Relaxed structures: Au13Cu2

Films of Au13Cu2 were cut with (100) or (110) faces. Each has the bulk's composition, and bare surfaces. Indices refer to the conventional cell of the ordered crystal (P-1). On the cubic axes of the simpler crystal in which Cu and Au aren't told apart, (100) is of the type {532} and (110) is of the type {511}. The in-plane lattice was held at the bulk's, and all atoms relaxed.

The (100) surface of Au13Cu2 (P-1), 9.9 Å film, relaxed in r2SCAN:
30
Lattice="7.5771 -0.0039 0 -2.1561 6.7246 0 0 0 22.4537" pbc="T T F"
Au 4.323 6.166 6.714
Au 1.696 5.171 7.046
Au -0.938 4.318 7.207
Au 3.99 3.452 7.381
Au 1.143 2.548 7.641
Cu 6.075 1.778 8.115
Au 3.421 0.928 8.236
Au 0.743 0.027 8.65
Au 3.307 5.968 9.226
Cu 0.582 4.97 9.467
Au 5.509 4.167 9.785
Au 2.733 3.222 10.001
Au 0.05 2.35 10.344
Au 4.973 1.539 10.737
Au 2.236 0.491 10.952
Au 4.912 6.452 11.502
Au 2.175 5.404 11.717
Au -0.479 4.597 12.11
Au 4.414 3.722 12.453
Au 1.638 2.777 12.668
Cu 6.566 1.973 12.987
Au 3.841 0.975 13.227
Au 0.984 0.196 13.804
Au 3.726 6.016 14.218
Cu 1.073 5.166 14.338
Au 6.005 4.395 14.813
Au 3.157 3.492 15.073
Au 0.508 2.629 15.247
Au 5.452 1.773 15.407
Au 2.824 0.777 15.74

The (100) surface of Au13Cu2 (P-1), 9.9 Å film, relaxed in PBEsol:
30
Lattice="7.5137 -0.0116 0 -2.1449 6.6518 0 0 0 22.4537" pbc="T T F"
Au 4.288 6.092 6.734
Au 1.669 5.135 7.053
Au -0.953 4.304 7.239
Au 3.921 3.422 7.434
Au 1.114 2.547 7.702
Cu 6.004 1.761 8.155
Au 3.364 0.91 8.291
Au 0.704 0.037 8.697
Au 3.266 5.877 9.221
Cu 0.574 4.918 9.471
Au 5.45 4.098 9.79
Au 2.706 3.177 10.027
Au 0.04 2.324 10.367
Au 4.917 1.494 10.738
Au 2.212 0.489 10.977
Au 4.869 6.37 11.477
Au 2.164 5.364 11.716
Au -0.473 4.546 12.087
Au 4.375 3.681 12.426
Au 1.631 2.761 12.664
Cu 6.506 1.94 12.982
Au 3.814 0.982 13.233
Au 1.008 0.181 13.756
Au 3.717 5.949 14.162
Cu 1.076 5.098 14.299
Au 5.967 4.311 14.751
Au 3.16 3.436 15.02
Au 0.52 2.566 15.214
Au 5.411 1.723 15.4
Au 2.793 0.766 15.72

The (110) surface of Au13Cu2 (P-1), 7.9 Å film, relaxed in r2SCAN:
30
Lattice="7.5771 -0.0142 0 -1.5928 8.4671 0 0 0 20.141" pbc="T T F"
Au 0.502 1.565 6.632
Au -0.536 7.147 6.656
Cu -0.074 4.4 6.917
Au 3.136 2.031 7.383
Au 2.5 4.9 7.351
Au 2.072 7.717 7.382
Au 5.816 2.599 7.859
Au 5.23 5.394 7.857
Au 4.738 8.178 7.909
Au 1.391 0.29 9.028
Au 0.898 3.067 8.972
Au 0.398 5.922 8.992
Cu 3.233 6.468 9.49
Au 3.831 3.721 9.594
Au 4.552 0.834 9.696
Au 5.707 6.97 10.445
Au 6.427 4.082 10.547
Cu 7.025 1.335 10.651
Au 2.284 1.896 11.149
Au 1.291 7.527 11.113
Au 1.783 4.751 11.169
Au 3.928 8.092 12.232
Au 5.029 2.409 12.284
Au 4.443 5.204 12.282
Au 0.609 0.101 12.759
Au 0.182 2.918 12.79
Au -0.455 5.787 12.758
Cu 2.755 3.418 13.224
Au 3.218 0.67 13.485
Au 2.179 6.253 13.509

The (110) surface of Au13Cu2 (P-1), 7.9 Å film, relaxed in PBEsol:
30
Lattice="7.5137 -0.0209 0 -1.5872 8.3763 0 0 0 20.141" pbc="T T F"
Au 0.516 1.557 6.654
Au -0.528 7.088 6.679
Cu -0.05 4.351 6.92
Au 3.152 2.017 7.402
Au 2.535 4.844 7.383
Au 2.09 7.619 7.414
Au 5.806 2.564 7.948
Au 5.224 5.338 7.943
Au 4.727 8.108 7.983
Au 1.448 0.296 9.001
Au 0.943 3.047 8.961
Au 0.437 5.865 8.972
Au 3.782 3.667 9.64
Cu 3.216 6.401 9.573
Au 4.453 0.809 9.704
Au 5.713 6.9 10.437
Au 6.384 4.043 10.501
Cu 6.95 1.309 10.568
Au 1.204 7.434 11.14
Au 2.215 1.865 11.169
Au 1.709 4.683 11.18
Au 4.942 2.372 12.198
Au 4.36 5.145 12.193
Au 3.852 7.978 12.158
Au 0.562 0.111 12.727
Au -0.499 5.713 12.739
Au 0.117 2.887 12.758
Cu 2.702 3.379 13.221
Au 3.18 0.642 13.462
Au 2.136 6.174 13.487
